Relaxed structures: Pb2CdSn2Te5

In Pb2CdSn2Te5, every Cd atom was replaced by Be, Mg, Zn or Hg. Each began in the structure of Pb2CdSn2Te5, and the atoms and the lattice relaxed within its symmetry.

Pb2CdSn2Te5 (P4mm), unstable to distortion according to a learned potential, relaxed in PBEsol (VASP):
{"group": "P4mm", "cell": {"a": 4.383, "c": 15.865}, "sites": [["Cd", "1a", 0, 0, 0.369], ["Pb", "1a", 0, 0, 0.1757], ["Pb", "1a", 0, 0, 0.9619], ["Sn", "1a", 0, 0, 0.5511], ["Sn", "1a", 0, 0, 0.7493], ["Te", "1b", 0.5, 0.5, 0.1373], ["Te", "1b", 0.5, 0.5, 0.3434], ["Te", "1b", 0.5, 0.5, 0.5405], ["Te", "1b", 0.5, 0.5, 0.7377], ["Te", "1b", 0.5, 0.5, 0.934]]}

Pb2BeSn2Te5 (P4mm), unstable to distortion according to a learned potential, relaxed in PBEsol (VASP):
{"group": "P4mm", "cell": {"a": 4.302, "c": 15.704}, "sites": [["Be", "1a", 0, 0, 0.3716], ["Pb", "1a", 0, 0, 0.198], ["Pb", "1a", 0, 0, 0.9734], ["Sn", "1a", 0, 0, 0.5371], ["Sn", "1a", 0, 0, 0.7456], ["Te", "1b", 0.5, 0.5, 0.1359], ["Te", "1b", 0.5, 0.5, 0.3454], ["Te", "1b", 0.5, 0.5, 0.5372], ["Te", "1b", 0.5, 0.5, 0.7298], ["Te", "1b", 0.5, 0.5, 0.926]]}

Pb2MgSn2Te5 (P4mm), unstable to distortion according to a learned potential, relaxed in PBEsol (VASP):
{"group": "P4mm", "cell": {"a": 4.383, "c": 15.866}, "sites": [["Mg", "1a", 0, 0, 0.3662], ["Pb", "1a", 0, 0, 0.1708], ["Pb", "1a", 0, 0, 0.9615], ["Sn", "1a", 0, 0, 0.5514], ["Sn", "1a", 0, 0, 0.7461], ["Te", "1b", 0.5, 0.5, 0.1374], ["Te", "1b", 0.5, 0.5, 0.3453], ["Te", "1b", 0.5, 0.5, 0.5441], ["Te", "1b", 0.5, 0.5, 0.7409], ["Te", "1b", 0.5, 0.5, 0.9364]]}

Pb2ZnSn2Te5 (P4mm), unstable to distortion according to a learned potential, relaxed in PBEsol (VASP):
{"group": "P4mm", "cell": {"a": 4.332, "c": 15.792}, "sites": [["Pb", "1a", 0, 0, 0.1903], ["Pb", "1a", 0, 0, 0.969], ["Sn", "1a", 0, 0, 0.5471], ["Sn", "1a", 0, 0, 0.7497], ["Te", "1b", 0.5, 0.5, 0.1338], ["Te", "1b", 0.5, 0.5, 0.3421], ["Te", "1b", 0.5, 0.5, 0.5352], ["Te", "1b", 0.5, 0.5, 0.7311], ["Te", "1b", 0.5, 0.5, 0.9274], ["Zn", "1a", 0, 0, 0.3743]]}

Pb2HgSn2Te5 (P4mm), unstable to distortion according to a learned potential, relaxed in PBEsol (VASP):
{"group": "P4mm", "cell": {"a": 4.378, "c": 15.876}, "sites": [["Hg", "1a", 0, 0, 0.3725], ["Pb", "1a", 0, 0, 0.181], ["Pb", "1a", 0, 0, 0.9641], ["Sn", "1a", 0, 0, 0.5525], ["Sn", "1a", 0, 0, 0.7522], ["Te", "1b", 0.5, 0.5, 0.1356], ["Te", "1b", 0.5, 0.5, 0.3406], ["Te", "1b", 0.5, 0.5, 0.5363], ["Te", "1b", 0.5, 0.5, 0.7342], ["Te", "1b", 0.5, 0.5, 0.931]]}

Pb2MgSn2Te5 (P4mm), held on the lattice of Pb2CdSn2Te5, relaxed in r2SCAN (VASP):
{"group": "P4mm", "cell": {"a": 4.451, "c": 16.023}, "sites": [["Mg", "1a", 0, 0, 0.3618], ["Pb", "1a", 0, 0, 0.1663], ["Pb", "1a", 0, 0, 0.9585], ["Sn", "1a", 0, 0, 0.5483], ["Sn", "1a", 0, 0, 0.7424], ["Te", "1b", 0.5, 0.5, 0.142], ["Te", "1b", 0.5, 0.5, 0.3481], ["Te", "1b", 0.5, 0.5, 0.5471], ["Te", "1b", 0.5, 0.5, 0.7443], ["Te", "1b", 0.5, 0.5, 0.9412]]}

Pb2MgSn2Te5 (P4mm), held on the lattice of Pb2CdSn2Te5, relaxed in PBEsol (VASP):
{"group": "P4mm", "cell": {"a": 4.382, "c": 15.871}, "sites": [["Mg", "1a", 0, 0, 0.3656], ["Pb", "1a", 0, 0, 0.1701], ["Pb", "1a", 0, 0, 0.961], ["Sn", "1a", 0, 0, 0.5511], ["Sn", "1a", 0, 0, 0.7458], ["Te", "1b", 0.5, 0.5, 0.138], ["Te", "1b", 0.5, 0.5, 0.3455], ["Te", "1b", 0.5, 0.5, 0.5444], ["Te", "1b", 0.5, 0.5, 0.7414], ["Te", "1b", 0.5, 0.5, 0.9371]]}
